Computed properties of Ba4Au2O (P21/m)

The starting structure is a calculated one from the Alexandria database (agm003446170).

The geometry is from r2SCAN (VASP, 520 eV cutoff) under symmetry constraints. Values from PBEsol (VASP) and the machine-learned potential MACE-MPA-0 follow a separate relaxation.

Computing times, on virtual CPUs of a shared Intel Xeon server
Method | k-points | One run
r2SCAN (VASP) | 4×4×4 | not given
r2SCAN (GPAW) | 4×4×4 | 20 min on 8 CPUs
PBEsol (VASP) | 4×4×4 | not given
MS-B86bl (VASP) | 4×4×4 | not given
MACE-MPA-0 | n/a | under 1 s on 1 CPU
One run is the wall time to compute the 14-atom cell from scratch, at fixed geometry with those k-points, plus any analysis of its bands, orbitals and charges, which differs between methods.

The density of states is a broadened average over interpolated bands, and can be 20% or more from the value at the Fermi level itself.

Property | r2SCAN | PBEsol | MACE-MPA-0
Formation energy (eV/atom) | −1.248 | −1.130 | −1.152
Volume per atom (Å³) | 37.47 | 35.12 | 39.24
Bulk modulus (GPa) | n/a | n/a | 18
Density of states within 0.4 eV of E_F (states/eV per atom) | 0.66 | 0.66 | n/a

It has no band gap in r2SCAN, and the states at the Fermi level are mainly Au p and Ba d.

At 0 K, MACE-MPA-0 finds no imaginary vibration in a supercell of 56 atoms.

Monoclinic, P21/m (No. 11), with a = 7.658 Å, b = 7.915 Å, c = 9.039 Å, β = 106.8°
O 2e (0.255, 1/4, 0.192)
Ba 2e (0.055, 1/4, 0.367), 2e (0.075, 1/4, 0.916), 4f (0.478, 0.012, 0.249)
Au 2e (0.713, 1/4, 0.049), 2e (0.264, 3/4, 0.438)